Crystal record: Ti6Mo3WRh2 (I4mm)

This crystal was derived from Ti3Mo2Rh (P4/mmm) by replacing 25% of the Mo by W in an ordered pattern.

How was it computed?
We optimised the atoms and lattice with plane-wave r2SCAN in VASP, keeping the symmetry. For comparison we relaxed it with PBEsol (Quantum ESPRESSO), the machine-learned potential PET-OMat-S and SG4 (VASP).

Computing times, on virtual CPUs of a shared AMD EPYC server
Method | k-points | One run
r2SCAN (VASP) | 7×7×7 | not given
PBEsol (Quantum ESPRESSO) | 7×7×7 | 5.1 min on 8 CPUs
SG4 (VASP) | 7×7×7 | not given
MS2 (VASP) | 7×7×7 | not given
PET-OMat-S | n/a | under 1 s on 1 CPU
One run is the wall time to compute the 12-atom cell from scratch, at fixed geometry with those k-points, plus any analysis of its bands, orbitals and charges, which differs between methods.

SG4 is a GGA for solids, built on the semiclassical atom's expansion to fourth order. The density of states is a broadened average over interpolated bands, and can be 20% or more from the value at the Fermi level itself.

Where are the atoms?
The crystal is tetragonal (I4mm). Its primitive cell in fractional coordinates:
a, b, c = 4.419, 4.419, 9.977 Å; α, β, γ = 102.79°, 102.79°, 90°
Ti 0.9995 0.9995 0.999
Ti 0.4995 0.4995 0.999
Ti 0.1674 0.1674 0.3347
Ti 0.6674 0.6674 0.3347
Ti 0.3334 0.3334 0.6667
Ti 0.8334 0.8334 0.6667
W 0.0832 0.5832 0.1663
Mo 0.584 0.084 0.1681
Mo 0.4153 0.9153 0.8305
Mo 0.9168 0.4168 0.8337
Rh 0.2497 0.7497 0.4995
Rh 0.7505 0.2505 0.501

What is known of its stability?
At 0 K, PET-OMat-S finds no imaginary vibration in a supercell of 48 atoms.

What does the calculation predict?
Property | r2SCAN | PBEsol | PET-OMat-S | SG4
Formation energy (eV/atom) | −0.346 | −0.344 | −0.325 | −0.327
Volume per atom (Å³) | 15.42 | 15.00 | 15.54 | 15.05
Bulk modulus (GPa) | n/a | n/a | 176 | n/a
Density of states within 0.4 eV of E_F (states/eV per atom) | 0.97 | 0.98 | n/a | 0.98

It has no band gap in r2SCAN, and the states at the Fermi level are mainly Ti d and Mo d.